Hexagonal Co2Pd2SiGe from first principles

Co2Pd2SiGe was derived from Co2Ni2SiGe (P-6m2; itself made from Co2Ge by substitution) by replacing Ni by Pd.

The geometry is from PBEsol (our DFT code, 420 eV cutoff) under symmetry constraints. Single-point runs followed with r2SCAN (our DFT code). Values from the machine-learned potential PET-OMat-S and PBE (VASP) follow a separate relaxation.

Computing times, on virtual CPUs of a shared Intel Xeon (Granite Rapids) server
Method | k-points | One run
PBEsol (our DFT code) | 11×11×7 | 3.3 min on 2 CPUs
PBE (VASP) | 11×11×7 | not given
r2SCAN (our DFT code) | 11×11×7 | 3.1 min on 2 CPUs
PET-OMat-S | n/a | under 1 s on 1 CPU
One run is the wall time to compute the 6-atom cell from scratch, at fixed geometry with those k-points, plus any analysis of its bands, orbitals and charges, which differs between methods.

A machine-learned potential finds that this structure, once disturbed, distorts and gains at least 142 meV per atom. The density of states is a broadened average over interpolated bands, and can be 20% or more from the value at the Fermi level itself. Bulk Co2Pd2SiGe was computed with parallel spins. At its relaxed geometry under PBEsol, the lower of two antiparallel starts ends about 25 meV per magnetic atom lower, so the moment, gap and stability given are not the ground state's.

data_Co2Pd2SiGe
_symmetry_space_group_name_H-M 'P-6m2'
_symmetry_Int_Tables_number 187
_cell_length_a 4.113
_cell_length_b 4.113
_cell_length_c 5.185
_cell_angle_alpha 90
_cell_angle_beta 90
_cell_angle_gamma 120
loop_
_atom_site_label
_atom_site_fract_x
_atom_site_fract_y
_atom_site_fract_z
Si1 0 0 0
Co1 0.6667 0.3333 0.2447
Pd1 0.3333 0.6667 0
Pd2 0 0 0.5
Ge1 0.3333 0.6667 0.5

Method | Formation energy (eV/atom) | Spin moment per atom (μB) | Volume per atom (Å³) | Density of states at E_F (states/eV per atom)
PBEsol | −0.233 | 0.17 | 12.66 | 0.73
PET-OMat-S | −0.190 | n/a | 13.22 | n/a
r2SCAN | n/a | 0.50 | n/a | 0.37
PBE | n/a | 0.38 | n/a | 0.73

It has no band gap in PBEsol, and the states at the Fermi level are mainly Co d.

At 0 K, PET-OMat-S finds it unstable against strain.